Relaxed structures from a DFT study of Cl on O's site in LaAlO3 (R-3c)

They can include metastable forms and reference structures, such as a clean host or a free molecule. Learned potentials proposed many of the starting structures, and made any amorphous part.

A periodic cell (Al16ClLa16O47, charge +1), relaxed in r2SCAN:
80
Lattice="-5.3688 3.0997 8.7405 -5.3688 -3.0997 -8.7405 0 -6.1993 8.7405" pbc="T T T"
La -5.665 -3.097 -5.461
O -5.108 -4.566 -3.395
O -6.712 -2.388 -3.345
O -3.987 -2.071 -3.095
Al -5.341 -3.088 -2.205
O -6.702 -4.051 -1.256
La -5.365 -6.201 -1.09
La -8.048 -1.573 -1.127
La -2.677 -1.53 -1.055
O -4.024 -3.819 -1.041
O -5.567 -1.597 -1.045
Al -10.711 -0.017 0.02
Al -5.382 -0.027 0.008
O -9.357 -1.018 0.918
O -6.67 -5.608 0.964
O -7.769 -3.209 1.004
O -4.022 -0.857 1.029
La -5.316 -3.14 1.067
O -2.546 -3.101 1.083
O -5.106 -7.823 1.194
O -3.991 -5.362 1.167
O -6.707 -0.711 1.181
O -1.343 -0.698 1.171
Al -8.025 -1.79 2.018
Al -5.344 -6.216 2.205
Al -2.715 -1.571 2.173
O -9.395 -2.563 3.074
O -6.749 -7.062 3.199
O -5.571 -4.636 3.24
O -4.057 -2.411 3.188
La -8.05 -4.686 3.273
La -2.683 -4.616 3.285
O -6.75 -2.262 3.335
O -1.373 -2.25 3.345
Cl -8.342 -0.009 3.286
La -5.334 0 3.28
O -2.851 -0.01 3.288
O -4.026 -6.749 3.475
Al -10.712 -3.085 4.35
Al -5.383 -3.104 4.346
Al -2.657 -7.51 4.537
O -4.007 -3.954 5.373
O -9.362 -3.928 5.398
O -5.23 -1.539 5.443
O -6.709 0.721 5.385
O -7.921 -6.188 5.454
La -5.389 -6.173 5.48
O -2.4 -6.078 5.533
O -6.685 -3.794 5.55
La -2.714 -1.568 5.479
O -4.022 0.867 5.536
O -1.301 -3.682 5.594
La -8.014 -1.635 5.574
Al -8.046 -4.662 6.549
Al -5.383 0.021 6.546
Al -2.666 -4.608 6.585
O -9.397 -5.497 7.585
O -4.039 -5.532 7.571
La -5.36 -3.101 7.649
O -6.717 -0.868 7.574
O -5.57 1.575 7.621
O -6.719 -5.356 7.712
O -8.178 -3.11 7.656
O -2.908 -3.108 7.655
O -4.037 -0.684 7.714
O -1.333 -5.263 7.802
Al -2.665 -1.595 8.709
Al -8.044 -1.544 8.747
La -8.013 -4.579 9.726
O -5.232 -4.65 9.831
La -2.714 -4.638 9.815
O -6.686 -2.398 9.756
La -5.386 -0.031 9.804
O -4.004 -2.238 9.931
Al -5.384 -3.1 10.948
O -6.752 -3.952 11.951
O -4.06 -3.81 12.097
O -5.566 -1.58 12.069
Al -2.718 -4.633 13.122
La -5.316 -3.071 14.226

A periodic cell (Al40ClLa40O119, charge +1), relaxed in r2SCAN:
200
Lattice="-2.6844 -4.6495 13.1107 8.0532 7.7492 8.7405 -13.4219 1.5498 4.3702" pbc="T T T"
La -5.371 0.005 3.267
O -2.834 0.003 3.275
La -0.267 0.007 3.277
O -1.308 2.221 3.252
O 1.417 2.573 3.395
Al -8.056 1.534 4.366
Al -2.717 1.577 4.384
O -6.762 0.646 5.437
O -1.397 0.662 5.432
O -9.459 0.859 5.45
O -4.085 0.907 5.484
O -7.907 3.086 5.478
La -5.371 3.113 5.461
O -2.533 3.11 5.463
La -0.023 3.14 5.481
O 2.943 3.222 5.526
O 1.31 1.047 5.574
Al 0.024 0.026 6.546
Al -5.358 0.002 6.55
Al 2.699 4.698 6.582
O -6.644 -0.895 7.622
O -1.271 -0.928 7.585
O -9.335 -0.683 7.618
Cl -10.981 1.549 7.649
La -7.989 1.551 7.642
O -5.534 1.553 7.642
O -3.968 3.749 7.623
O 1.403 3.738 7.618
La 5.381 6.212 7.642
O -3.961 -0.643 7.667
O -0.193 1.536 7.686
La -2.682 1.555 7.654
O -9.336 3.783 7.664
O -6.648 4.001 7.665
O -1.286 4.006 7.665
O 4.097 4.047 7.709
Al -2.672 -1.544 8.736
Al -5.355 3.105 8.738
Al 0.004 3.105 8.741
Al -10.708 3.344 8.907
O -1.383 -2.449 9.796
O -7.913 0.018 9.806
La -5.369 0 9.833
O -2.487 0.01 9.814
La 0.011 0.004 9.823
O -13.187 0.055 9.76
O -9.461 2.249 9.841
O -4.079 2.187 9.797
O 1.295 2.199 9.814
O -6.762 2.454 9.847
La 2.686 4.649 9.83
La -7.994 4.674 9.847
O -5.204 4.652 9.827
La -2.677 4.651 9.821
O 0.194 4.661 9.805
O -1.391 6.846 9.795
O 3.974 6.846 9.807
O -4.066 -2.171 9.869
O -1.392 2.479 9.87
O 1.293 7.117 9.859
O 6.658 7.099 9.86
La -10.698 -0.081 9.953
Al -5.354 -3.092 10.922
Al -8.056 1.567 10.921
Al -2.678 1.55 10.917
Al -5.356 6.207 10.918
Al 0.009 6.191 10.909
Al 5.344 6.175 10.91
O -1.269 5.245 11.941
O -10.889 -1.55 12.018
La -8.036 -1.553 12.021
O -5.542 -1.55 12.016
La -2.685 -1.545 12.008
O -0.152 -1.546 12.01
O -9.331 0.638 11.995
O -3.965 0.628 11.974
O 1.408 0.645 11.988
O -12.008 0.896 12.03
O -6.654 0.9 12.03
O -1.279 0.906 12.042
O -8.207 3.107 12.027
La -5.367 3.091 12.013
O -2.875 3.079 12.009
La 0.012 3.093 12.004
O 2.532 3.096 12.021
O -6.644 5.298 11.995
O 4.08 5.298 11.989
O 1.409 5.549 12.034
O -3.963 5.551 12.024
La -2.677 7.74 11.969
O -0.159 7.736 12.007
O -5.552 7.767 11.983
O -3.955 -3.719 12.07
La -10.726 3.111 12.056
Al -10.727 0.002 13.128
Al -5.358 -0.003 13.102
Al 0.015 0.018 13.103
Al -2.668 4.602 13.071
Al 2.699 4.643 13.103
Al -8.05 4.654 13.115
Al -5.342 9.281 13.114
O -1.38 3.688 14.147
O -2.429 6.089 14.118
O -4.055 8.265 14.09
La -10.722 -3.102 14.2
O -7.878 -3.094 14.196
La -5.38 -3.079 14.175
O -9.44 -0.902 14.181
O -4.056 -0.93 14.154
O -6.752 -0.651 14.227
O -1.375 -0.665 14.219
O -12.123 -0.64 14.223
O -5.187 1.538 14.194
La -2.676 1.536 14.198
O 0.195 1.536 14.213
O -10.56 1.553 14.201
La -8.034 1.553 14.202
La 2.704 1.553 14.205
O -6.757 3.741 14.178
O 3.992 3.757 14.177
O -9.443 4.005 14.232
O -4.078 3.994 14.222
O 1.306 3.997 14.219
O -7.876 6.192 14.212
La -5.384 6.163 14.179
La 0.06 6.175 14.179
O 2.851 6.2 14.199
La 5.353 6.183 14.225
O -2.455 -3.146 14.269
Al -2.652 7.51 15.12
Al -13.411 -1.545 15.269
Al -8.051 -1.549 15.297
Al -2.657 -1.546 15.312
Al -10.726 3.102 15.302
Al -5.364 3.092 15.294
Al 0.015 3.097 15.284
O -3.949 6.724 16.261
O -9.343 -2.456 16.365
O -14.696 -2.439 16.364
O -12.019 -2.19 16.403
O -6.667 -2.199 16.414
La -10.714 0.012 16.381
O -8.22 -0.006 16.39
La -5.367 0.003 16.381
O -2.871 0.027 16.361
La 0.017 0.051 16.385
O -6.65 2.175 16.351
O -1.278 2.204 16.364
O -9.331 2.448 16.411
O -3.968 2.457 16.411
O 1.414 2.465 16.411
La -8.048 4.648 16.388
O -5.559 4.622 16.412
La -2.667 4.601 16.38
O -0.151 4.642 16.376
La 2.688 4.648 16.393
O 5.199 4.651 16.395
O -6.667 7.092 16.412
Al -8.044 1.55 17.477
Al -2.682 1.55 17.478
Al 2.699 1.565 17.482
Al -5.342 6.2 17.457
Al 0.002 6.2 17.457
La -13.388 -1.468 18.445
O -12.117 0.647 18.536
O 1.298 5.31 18.543
O -6.768 0.653 18.551
O -1.395 0.66 18.55
O -9.443 0.902 18.598
O -4.083 0.906 18.591
O 1.303 0.975 18.623
O -7.869 3.113 18.559
La -5.358 3.105 18.564
O -2.517 3.106 18.564
La 0.012 3.116 18.572
O 2.891 3.125 18.566
O -4.061 5.321 18.552
O -1.381 5.545 18.598
O -6.742 5.59 18.616
Al -10.737 0.007 19.679
Al -5.375 0.009 19.664
Al -2.677 4.632 19.667
Al -8.04 4.655 19.665
O -9.325 3.747 20.727
O -3.963 3.745 20.727
O 1.407 3.747 20.729
O -10.897 1.565 20.76
La -8.048 1.559 20.752
O -5.535 1.554 20.751
La -2.686 1.55 20.758
O -0.181 1.563 20.77
O -6.645 4.01 20.774
O -1.28 4.009 20.78
La -5.371 6.197 20.752
Al -5.361 3.101 21.836
Al 0.001 3.101 21.848
O -9.441 2.197 22.911
La -8.04 4.653 22.938
O -5.193 4.652 22.934
O -6.76 2.459 22.953

A periodic cell (Al16ClLa16O47, charge +1), relaxed in r2SCAN:
80
Lattice="-5.3688 3.0997 8.7405 -5.3688 -3.0997 -8.7405 0 -6.1993 8.7405" pbc="T T T"
La -5.502 -3.085 -5.485
O -5.289 -4.51 -3.469
O -6.771 -2.267 -3.187
O -4.082 -2.07 -3.176
Al -5.366 -3.09 -2.2
O -6.674 -4.05 -1.178
O -4 -3.954 -1.169
La -5.416 -6.231 -1.058
La -8.069 -1.558 -1.146
La -2.712 -1.539 -1.049
O -5.396 -1.672 -0.94
Al -2.701 -4.655 0.044
Al -5.41 -0.026 0.01
O -8.112 -3.071 0.806
O -5.415 -7.688 1.006
O -2.731 -3.033 1.005
O -4.082 -5.353 1.111
La -5.371 -3.14 1.069
O -6.805 -0.715 1.093
O -1.412 -0.69 1.106
O -6.762 -5.347 1.212
O -9.463 -0.744 1.225
O -4.083 -0.709 1.196
Al -8.074 -1.783 2.006
Al -5.366 -6.202 2.213
Al -2.699 -1.564 2.183
O -6.692 -2.544 3.048
O -3.972 -7.04 3.192
O -9.347 -2.571 3.165
O -1.307 -2.385 3.177
O -6.682 -7.061 3.283
La -8.068 -4.702 3.277
La -2.698 -4.595 3.268
O -4.004 -2.39 3.281
La -5.235 0.014 3.256
O -5.301 -4.751 3.435
O -2.665 -0.073 3.38
Cl -8.029 -0.157 3.499
Al -10.73 -3.093 4.362
Al -5.41 -3.089 4.356
Al -2.704 -7.499 4.528
O -2.739 -5.934 5.339
O -5.551 -1.414 5.271
O -8.116 -6.136 5.367
La -5.404 -6.165 5.487
O -6.781 -3.808 5.479
O -1.388 -3.685 5.525
La -2.696 -1.553 5.472
O -4.101 0.854 5.452
O -9.454 -3.807 5.601
O -4.107 -3.698 5.625
La -8.076 -1.719 5.695
O -6.792 1.011 5.678
Al -5.414 0.007 6.545
Al -8.072 -4.69 6.575
Al -2.704 -4.603 6.584
O -1.304 -5.514 7.545
O -4.025 -0.942 7.466
O -6.692 -5.51 7.551
O -4.015 -5.524 7.644
O -9.355 -5.528 7.669
La -5.367 -3.119 7.681
O -6.693 -0.884 7.655
O -8.034 -3.193 7.778
O -2.675 -3.228 7.826
O -5.301 1.428 7.802
Al -2.706 -1.592 8.705
Al -5.37 3.069 8.755
O -5.441 -4.587 9.743
La -2.7 -4.655 9.836
La -8.073 -4.633 9.812
O -4.107 -2.236 9.85
La -5.399 -0.025 9.826
O -6.784 -2.264 9.961
Al -5.403 -3.103 10.957
O -3.987 -3.956 11.907
O -6.681 -3.963 12.062
O -5.391 -1.657 12.183
Al -2.7 -4.642 13.121
La -5.373 -3.083 14.231

A periodic cell (Al16ClLa16O47, charge +1), relaxed in HSE06:
80
Lattice="-5.3688 3.0997 8.7405 -5.3688 -3.0997 -8.7405 0 -6.1993 8.7405" pbc="T T T"
La -5.672 -3.098 -5.461
O -5.086 -4.562 -3.399
O -6.724 -2.412 -3.348
O -3.997 -2.043 -3.089
Al -5.341 -3.089 -2.206
O -6.693 -4.074 -1.26
La -5.368 -6.201 -1.089
La -8.05 -1.571 -1.126
La -2.679 -1.529 -1.056
O -4.011 -3.795 -1.039
O -5.589 -1.6 -1.047
Al -10.71 -0.016 0.021
Al -5.382 -0.029 0.007
O -9.366 -1.042 0.915
O -6.681 -5.629 0.964
O -7.743 -3.208 0.999
O -4.032 -0.88 1.025
La -5.307 -3.138 1.069
O -2.519 -3.099 1.08
O -5.084 -7.822 1.194
O -3.999 -5.339 1.175
O -6.718 -0.688 1.18
O -1.355 -0.671 1.176
Al -8.022 -1.795 2.014
Al -5.344 -6.217 2.206
Al -2.717 -1.572 2.172
O -9.384 -2.589 3.068
O -6.744 -7.084 3.193
O -5.594 -4.643 3.245
O -4.047 -2.435 3.183
La -8.051 -4.689 3.271
La -2.684 -4.613 3.288
O -6.739 -2.245 3.333
O -1.367 -2.23 3.348
Cl -8.359 -0.009 3.286
La -5.348 0.001 3.28
O -2.865 -0.012 3.291
O -4.014 -6.727 3.479
Al -10.713 -3.084 4.35
Al -5.384 -3.104 4.345
Al -2.654 -7.506 4.54
O -4.018 -3.97 5.375
O -9.371 -3.946 5.394
O -5.21 -1.535 5.44
O -6.721 0.703 5.388
O -7.894 -6.186 5.452
La -5.385 -6.168 5.482
O -2.374 -6.074 5.531
La -2.717 -1.572 5.483
O -4.032 0.893 5.542
O -6.693 -3.772 5.557
O -1.311 -3.659 5.599
La -8.012 -1.636 5.574
Al -8.047 -4.662 6.549
Al -5.383 0.023 6.547
Al -2.666 -4.608 6.585
O -4.029 -5.552 7.569
O -9.386 -5.524 7.58
O -6.705 -0.895 7.57
O -5.592 1.573 7.628
O -6.709 -5.333 7.714
O -8.206 -3.111 7.658
La -5.369 -3.102 7.651
O -2.933 -3.111 7.658
O -4.026 -0.668 7.714
O -1.324 -5.244 7.804
Al -2.665 -1.595 8.709
Al -8.045 -1.544 8.748
La -8.009 -4.582 9.728
O -5.21 -4.648 9.829
La -2.718 -4.637 9.809
O -6.695 -2.417 9.751
La -5.382 -0.035 9.801
O -4.015 -2.218 9.932
Al -5.384 -3.099 10.949
O -6.742 -3.974 11.95
O -4.05 -3.789 12.1
O -5.589 -1.577 12.07
Al -2.719 -4.631 13.124
La -5.308 -3.074 14.224

A periodic cell (Al16ClLa16O47, net moment 1 μB), relaxed in HSE06:
80
Lattice="-5.3688 3.0997 8.7405 -5.3688 -3.0997 -8.7405 0 -6.1993 8.7405" pbc="T T T"
La -5.62 -3.095 -5.461
O -5.12 -4.52 -3.454
O -6.696 -2.33 -3.317
O -3.989 -2.02 -3.065
Al -5.34 -3.088 -2.204
O -6.699 -4.093 -1.285
La -5.376 -6.215 -1.067
O -4.02 -3.876 -1.079
La -8.049 -1.569 -1.131
La -2.672 -1.526 -1.053
O -5.554 -1.653 -0.972
Al -2.677 -4.646 0.022
Al -10.711 -0.017 0.017
Al -5.382 -0.027 0.007
O -7.814 -3.126 0.886
O -6.669 -5.502 1.032
O -2.552 -3.042 1.01
O -9.351 -0.917 0.984
O -5.142 -7.744 1.089
La -5.327 -3.135 1.071
O -4.017 -0.79 1.071
O -3.994 -5.302 1.207
O -6.702 -0.663 1.215
O -1.346 -0.642 1.202
Al -8.031 -1.788 2.005
Al -5.344 -6.208 2.209
Al -2.708 -1.566 2.175
O -9.394 -2.606 3.043
O -6.752 -7.108 3.161
O -4.051 -2.454 3.156
O -6.748 -2.378 3.25
La -8.049 -4.689 3.271
La -2.682 -4.604 3.283
O -1.36 -2.296 3.302
La -5.322 0.008 3.273
O -4.028 -6.847 3.411
O -5.536 -4.708 3.355
Cl -8.289 -0.078 3.39
O -2.828 -0.061 3.363
Al -5.386 -3.097 4.348
Al -10.711 -3.083 4.352
Al -2.663 -7.494 4.533
O -5.281 -1.46 5.339
O -7.921 -6.137 5.381
O -2.445 -5.989 5.417
O -9.358 -3.871 5.44
O -4.011 -3.854 5.437
La -5.384 -6.162 5.478
La -2.715 -1.564 5.478
O -6.704 0.846 5.465
O -6.684 -3.75 5.595
O -1.3 -3.634 5.625
La -8.03 -1.667 5.619
O -4.017 0.915 5.569
Al -5.385 0.021 6.544
Al -8.048 -4.671 6.559
Al -2.669 -4.601 6.583
O -9.4 -5.552 7.545
O -4.043 -5.574 7.537
O -6.713 -0.92 7.553
O -4.041 -0.777 7.647
O -6.731 -5.424 7.683
O -1.336 -5.359 7.729
O -8.175 -3.161 7.732
La -5.348 -3.108 7.664
O -5.533 1.493 7.728
O -2.869 -3.176 7.754
Al -2.667 -1.592 8.706
La -8.018 -4.606 9.77
O -5.239 -4.592 9.754
La -2.71 -4.638 9.814
O -6.693 -2.338 9.809
La -5.382 -0.028 9.798
O -4.009 -2.188 9.96
Al -5.384 -3.096 10.95
O -6.749 -3.998 11.921
O -4.059 -3.871 12.055
O -5.551 -1.63 12.15
Al -2.71 -4.632 13.122
La -5.329 -3.069 14.226

A periodic cell (Al16ClLa16O47, charge +1), relaxed in DD-RSH-CAM:
80
Lattice="-5.3688 3.0997 8.7405 -5.3688 -3.0997 -8.7405 0 -6.1993 8.7405" pbc="T T T"
La -5.676 -3.098 -5.46
O -5.091 -4.565 -3.394
O -6.72 -2.405 -3.349
O -3.991 -2.051 -3.092
Al -5.34 -3.086 -2.205
O -6.696 -4.064 -1.256
La -5.372 -6.201 -1.089
La -8.048 -1.57 -1.127
La -2.68 -1.527 -1.056
O -4.015 -3.802 -1.038
O -5.582 -1.596 -1.05
Al -10.71 -0.018 0.02
Al -5.383 -0.03 0.008
O -9.361 -1.037 0.915
O -6.676 -5.619 0.966
O -7.76 -3.211 1.001
O -4.028 -0.875 1.026
La -5.313 -3.137 1.068
O -2.527 -3.1 1.082
O -5.089 -7.821 1.193
O -3.994 -5.347 1.172
O -6.711 -0.706 1.177
O -1.349 -0.683 1.175
Al -8.024 -1.798 2.013
Al -5.343 -6.215 2.207
Al -2.717 -1.573 2.172
O -9.388 -2.579 3.068
O -6.746 -7.077 3.196
O -5.585 -4.642 3.246
O -4.052 -2.427 3.182
La -8.053 -4.685 3.272
La -2.682 -4.613 3.287
O -6.743 -2.258 3.33
O -1.37 -2.233 3.349
Cl -8.352 -0.009 3.286
La -5.338 0.001 3.28
O -2.866 -0.01 3.288
O -4.018 -6.732 3.481
Al -10.712 -3.086 4.348
Al -5.385 -3.104 4.343
Al -2.656 -7.502 4.542
O -4.014 -3.96 5.373
O -9.367 -3.942 5.394
O -5.221 -1.531 5.434
O -6.713 0.719 5.389
O -7.902 -6.187 5.453
La -5.385 -6.172 5.485
O -2.39 -6.074 5.533
La -2.716 -1.573 5.482
O -4.027 0.884 5.539
O -6.69 -3.78 5.556
O -1.306 -3.67 5.596
La -8.01 -1.643 5.579
Al -8.047 -4.663 6.548
Al -5.384 0.024 6.546
Al -2.666 -4.608 6.585
O -9.391 -5.514 7.58
O -4.034 -5.541 7.573
O -6.712 -0.885 7.571
O -5.583 1.571 7.628
O -6.714 -5.338 7.715
O -8.201 -3.11 7.656
La -5.36 -3.102 7.651
O -2.916 -3.11 7.656
O -4.03 -0.676 7.711
O -1.326 -5.253 7.801
Al -2.664 -1.595 8.709
Al -8.045 -1.543 8.748
La -8.008 -4.576 9.719
O -6.692 -2.414 9.749
O -5.22 -4.655 9.839
La -2.716 -4.637 9.808
La -5.382 -0.036 9.804
O -4.01 -2.231 9.93
Al -5.385 -3.099 10.95
O -6.746 -3.958 11.954
O -4.054 -3.794 12.102
O -5.582 -1.577 12.066
Al -2.719 -4.631 13.123
La -5.314 -3.073 14.223

A periodic cell (Al16ClLa16O47, net moment 1 μB), relaxed in DD-RSH-CAM:
80
Lattice="-5.3688 3.0997 8.7405 -5.3688 -3.0997 -8.7405 0 -6.1993 8.7405" pbc="T T T"
La -5.616 -3.094 -5.46
O -5.129 -4.524 -3.45
O -6.695 -2.329 -3.316
O -3.989 -2.026 -3.069
Al -5.34 -3.088 -2.202
O -6.7 -4.083 -1.278
La -5.377 -6.213 -1.068
O -4.019 -3.878 -1.081
La -8.046 -1.567 -1.131
La -2.67 -1.525 -1.054
O -5.54 -1.65 -0.979
Al -2.678 -4.644 0.023
Al -10.708 -0.019 0.016
Al -5.382 -0.029 0.006
O -7.834 -3.13 0.887
O -6.672 -5.496 1.038
O -2.56 -3.044 1.014
O -9.349 -0.914 0.986
O -5.153 -7.743 1.087
La -5.332 -3.133 1.073
O -4.016 -0.787 1.075
O -3.992 -5.308 1.204
O -6.699 -0.678 1.203
O -1.344 -0.648 1.198
Al -8.031 -1.791 2.003
Al -5.343 -6.207 2.21
Al -2.707 -1.567 2.174
O -9.393 -2.598 3.049
O -6.752 -7.102 3.166
O -6.745 -2.392 3.237
O -4.05 -2.447 3.162
La -8.044 -4.686 3.27
La -2.679 -4.604 3.283
O -1.359 -2.298 3.299
La -5.314 0.009 3.27
O -4.027 -6.849 3.406
O -5.52 -4.71 3.358
Cl -8.262 -0.08 3.388
O -2.816 -0.058 3.359
Al -5.389 -3.097 4.346
Al -10.712 -3.085 4.352
Al -2.664 -7.491 4.534
O -5.297 -1.457 5.336
O -7.93 -6.14 5.385
O -2.465 -5.988 5.421
O -9.359 -3.869 5.442
O -4.016 -3.845 5.444
La -5.383 -6.163 5.479
La -2.718 -1.566 5.48
O -6.703 0.863 5.476
O -6.685 -3.757 5.59
O -1.302 -3.646 5.616
La -8.033 -1.674 5.628
O -4.015 0.908 5.563
Al -5.387 0.024 6.543
Al -8.048 -4.674 6.559
Al -2.67 -4.601 6.582
O -4.045 -5.561 7.545
O -9.399 -5.547 7.549
O -6.716 -0.912 7.557
O -4.044 -0.786 7.639
O -6.732 -5.425 7.682
O -1.336 -5.367 7.723
O -8.169 -3.161 7.731
La -5.349 -3.108 7.665
O -5.517 1.492 7.73
O -2.853 -3.175 7.752
Al -2.668 -1.591 8.705
La -8.018 -4.603 9.766
O -5.257 -4.598 9.764
La -2.714 -4.639 9.814
O -6.696 -2.336 9.81
La -5.383 -0.03 9.798
O -4.011 -2.2 9.95
Al -5.385 -3.093 10.952
O -6.748 -3.98 11.93
O -4.057 -3.872 12.053
O -5.538 -1.624 12.143
Al -2.709 -4.631 13.123
La -5.334 -3.07 14.225
